Relaxed structures: Bi2Ti4O11

The amount of P in Bi2Ti4O11 was varied, by putting it in place of one O atom (site 2 of 6) in cells of 34 and 17 atoms. In each cell the atoms and the lattice relaxed.

P substituting for O (site 2 of 6) in Bi2Ti4O11 (C2/m), 4.55% P, spin-polarized, relaxed in PBEsol (VASP):
34
Lattice="-0.039 -7.5449 0.0332 7.4665 -1.847 -0.0955 0.3755 1.855 7.6178" pbc="T T T"
O 7.083 -3.662 0.148
O 2.578 -1.823 0.299
O 2.782 -5.7 0.436
Bi 4.87 -5.887 0.91
Bi 4.599 -1.942 1.064
Ti 0.835 -5.599 1.685
Ti 0.752 -1.851 1.684
O 1.24 0.045 1.823
O 1.252 -3.716 1.853
O 4.239 -7.41 2.411
O 6.761 -7.457 2.516
O 4.175 -3.95 2.593
O 6.894 -3.684 2.817
O 2.402 -1.853 3.06
Ti 2.563 0.032 3.234
O 2.14 -5.615 3.283
Ti 2.394 -3.728 3.544
Ti 5.584 -7.519 4.022
Ti 5.438 -3.776 3.978
O 5.712 -5.614 4.347
O 5.656 -1.852 4.303
O 3.889 0.114 4.815
O 1.059 -3.608 4.94
O 3.659 -3.549 5.001
P 1.204 -0.134 5.21
O 6.702 -7.534 5.642
Ti 7.01 -5.641 5.902
O 6.353 -3.772 5.92
Ti 6.497 -1.907 6.146
Bi 2.949 -6.034 6.304
Bi 2.736 -2.261 6.585
O 4.851 -1.733 7.125
O 5.26 -5.911 7.276
O 0.534 -3.594 7.571

P substituting for O (site 2 of 6) in Bi2Ti4O11 (C2/m), 9.09% P, spin-polarized, relaxed in PBEsol (VASP):
17
Lattice="0 -3.7018 0 -8.0161 1.8509 0.5309 0.0337 1.8509 -7.7676" pbc="T T T"
O -0.153 0 -7.488
O -4.866 1.851 -7.276
Bi -2.914 1.851 -6.542
O -6.912 0 -5.298
Ti -7.477 1.851 -5.266
O -3.595 0 -5.08
O -0.929 0 -4.802
O -5.648 1.851 -4.281
Ti -5.276 0 -4.145
Ti -2.334 0 -3.453
O -2.136 -1.851 -3.15
O -4.098 0 -2.634
P -6.976 0 -2.056
O -1.368 0 -1.673
Ti -1.172 -1.851 -1.247
Bi -5.151 -1.851 -1.056
O -2.82 -1.851 -0.213
